Relaxed structures: BaSrPbF6

A uniaxial stress strained BaSrPbF6 along [100]. Positive strain is tensile. Indices refer to the conventional cell of the ordered crystal (Imm2). The atoms and the rest of the lattice relaxed, so that the only stress is the imposed one.

BaSrPbF6 (Imm2), relaxed in HSE06 (VASP):
{"group": "Imm2", "cell": {"a": 4.242, "b": 5.993, "c": 12.681}, "sites": [["Ba", "2a", 0, 0, 0.3332], ["F", "4d", 0, 0.2384, 0.8301], ["F", "4d", 0, 0.2527, 0.5065], ["F", "4d", 0, 0.2595, 0.1623], ["Pb", "2a", 0, 0, 0.0032], ["Sr", "2a", 0, 0, 0.6658]]}

BaSrPbF6 (Imm2), -2% uniaxial strain along [100], relaxed in HSE06 (VASP):
{"group": "Imm2", "cell": {"a": 4.158, "b": 6.027, "c": 12.768}, "sites": [["Ba", "2a", 0, 0, 0.333], ["F", "4d", 0, 0.2353, 0.8304], ["F", "4d", 0, 0.2502, 0.506], ["F", "4d", 0, 0.2579, 0.1627], ["Pb", "2a", 0, 0, 0.0028], ["Sr", "2a", 0, 0, 0.6659]]}

BaSrPbF6 (Imm2), -2% uniaxial strain along [100], relaxed in PBEsol (GPAW):
{"group": "Imm2", "cell": {"a": 4.125, "b": 5.981, "c": 12.653}, "sites": [["Ba", "2a", 0, 0, 0.3331], ["F", "4d", 0, 0.2335, 0.8304], ["F", "4d", 0, 0.2508, 0.5065], ["F", "4d", 0, 0.2587, 0.1623], ["Pb", "2a", 0, 0, 0.0029], ["Sr", "2a", 0, 0, 0.6657]]}

BaSrPbF6 (Imm2), -2% uniaxial strain along [100], relaxed in r2SCAN (VASP):
{"group": "Imm2", "cell": {"a": 4.141, "b": 6.014, "c": 12.711}, "sites": [["Ba", "2a", 0, 0, 0.333], ["F", "4d", 0, 0.2335, 0.8306], ["F", "4d", 0, 0.2503, 0.5062], ["F", "4d", 0, 0.2585, 0.1626], ["Pb", "2a", 0, 0, 0.0025], ["Sr", "2a", 0, 0, 0.6657]]}

BaSrPbF6 (Imm2), -1% uniaxial strain along [100], relaxed in HSE06 (VASP):
{"group": "Imm2", "cell": {"a": 4.2, "b": 6.01, "c": 12.725}, "sites": [["Ba", "2a", 0, 0, 0.3331], ["F", "4d", 0, 0.2369, 0.8303], ["F", "4d", 0, 0.2515, 0.5063], ["F", "4d", 0, 0.2588, 0.1625], ["Pb", "2a", 0, 0, 0.003], ["Sr", "2a", 0, 0, 0.6659]]}

BaSrPbF6 (Imm2), -1% uniaxial strain along [100], relaxed in PBEsol (GPAW):
{"group": "Imm2", "cell": {"a": 4.167, "b": 5.962, "c": 12.609}, "sites": [["Ba", "2a", 0, 0, 0.3332], ["F", "4d", 0, 0.2352, 0.8303], ["F", "4d", 0, 0.2523, 0.5067], ["F", "4d", 0, 0.2597, 0.1621], ["Pb", "2a", 0, 0, 0.003], ["Sr", "2a", 0, 0, 0.6657]]}

BaSrPbF6 (Imm2), -1% uniaxial strain along [100], relaxed in r2SCAN (VASP):
{"group": "Imm2", "cell": {"a": 4.183, "b": 5.994, "c": 12.669}, "sites": [["Ba", "2a", 0, 0, 0.3331], ["F", "4d", 0, 0.2353, 0.8305], ["F", "4d", 0, 0.2519, 0.5064], ["F", "4d", 0, 0.2596, 0.1623], ["Pb", "2a", 0, 0, 0.0027], ["Sr", "2a", 0, 0, 0.6657]]}

BaSrPbF6 (Imm2), +1% uniaxial strain along [100], relaxed in HSE06 (VASP):
{"group": "Imm2", "cell": {"a": 4.285, "b": 5.977, "c": 12.636}, "sites": [["Ba", "2a", 0, 0, 0.3334], ["F", "4d", 0, 0.2399, 0.83], ["F", "4d", 0, 0.2538, 0.5067], ["F", "4d", 0, 0.2602, 0.1621], ["Pb", "2a", 0, 0, 0.0033], ["Sr", "2a", 0, 0, 0.6658]]}

BaSrPbF6 (Imm2), +1% uniaxial strain along [100], relaxed in PBEsol (GPAW):
{"group": "Imm2", "cell": {"a": 4.252, "b": 5.926, "c": 12.521}, "sites": [["Ba", "2a", 0, 0, 0.3334], ["F", "4d", 0, 0.2386, 0.8301], ["F", "4d", 0, 0.255, 0.5071], ["F", "4d", 0, 0.2616, 0.1617], ["Pb", "2a", 0, 0, 0.0033], ["Sr", "2a", 0, 0, 0.6656]]}

BaSrPbF6 (Imm2), +1% uniaxial strain along [100], relaxed in r2SCAN (VASP):
{"group": "Imm2", "cell": {"a": 4.268, "b": 5.956, "c": 12.586}, "sites": [["Ba", "2a", 0, 0, 0.3333], ["F", "4d", 0, 0.2387, 0.8303], ["F", "4d", 0, 0.2547, 0.5068], ["F", "4d", 0, 0.2615, 0.1619], ["Pb", "2a", 0, 0, 0.003], ["Sr", "2a", 0, 0, 0.6656]]}

BaSrPbF6 (Imm2), +2% uniaxial strain along [100], relaxed in HSE06 (VASP):
{"group": "Imm2", "cell": {"a": 4.327, "b": 5.963, "c": 12.599}, "sites": [["Ba", "2a", 0, 0, 0.3335], ["F", "4d", 0, 0.2412, 0.8299], ["F", "4d", 0, 0.2548, 0.5069], ["F", "4d", 0, 0.2608, 0.1618], ["Pb", "2a", 0, 0, 0.0035], ["Sr", "2a", 0, 0, 0.6658]]}

BaSrPbF6 (Imm2), +2% uniaxial strain along [100], relaxed in PBEsol (GPAW):
{"group": "Imm2", "cell": {"a": 4.294, "b": 5.909, "c": 12.479}, "sites": [["Ba", "2a", 0, 0, 0.3335], ["F", "4d", 0, 0.2402, 0.83], ["F", "4d", 0, 0.2561, 0.5073], ["F", "4d", 0, 0.2623, 0.1614], ["Pb", "2a", 0, 0, 0.0034], ["Sr", "2a", 0, 0, 0.6656]]}

BaSrPbF6 (Imm2), +2% uniaxial strain along [100], relaxed in r2SCAN (VASP):
{"group": "Imm2", "cell": {"a": 4.31, "b": 5.939, "c": 12.545}, "sites": [["Ba", "2a", 0, 0, 0.3334], ["F", "4d", 0, 0.2403, 0.8302], ["F", "4d", 0, 0.256, 0.507], ["F", "4d", 0, 0.2623, 0.1617], ["Pb", "2a", 0, 0, 0.0031], ["Sr", "2a", 0, 0, 0.6656]]}

BaSrPbF6 (Imm2), +2% uniaxial strain along [100], other dimensions held, relaxed in HSE06 (VASP):
{"group": "Imm2", "cell": {"a": 4.327, "b": 5.993, "c": 12.683}, "sites": [["Ba", "2a", 0, 0, 0.3335], ["F", "4d", 0, 0.2408, 0.8298], ["F", "4d", 0, 0.2541, 0.5068], ["F", "4d", 0, 0.2599, 0.1618], ["Pb", "2a", 0, 0, 0.0037], ["Sr", "2a", 0, 0, 0.6659]]}

BaSrPbF6 (Imm2), +2% uniaxial strain along [100], other dimensions held, relaxed in PBEsol (GPAW):
{"group": "Imm2", "cell": {"a": 4.294, "b": 5.944, "c": 12.565}, "sites": [["Ba", "2a", 0, 0, 0.3335], ["F", "4d", 0, 0.2396, 0.8299], ["F", "4d", 0, 0.2554, 0.5073], ["F", "4d", 0, 0.2613, 0.1614], ["Pb", "2a", 0, 0, 0.0036], ["Sr", "2a", 0, 0, 0.6657]]}

BaSrPbF6 (Imm2), +2% uniaxial strain along [100], other dimensions held, relaxed in r2SCAN (VASP):
{"group": "Imm2", "cell": {"a": 4.31, "b": 5.975, "c": 12.627}, "sites": [["Ba", "2a", 0, 0, 0.3334], ["F", "4d", 0, 0.2396, 0.8301], ["F", "4d", 0, 0.2552, 0.507], ["F", "4d", 0, 0.2614, 0.1617], ["Pb", "2a", 0, 0, 0.0033], ["Sr", "2a", 0, 0, 0.6657]]}
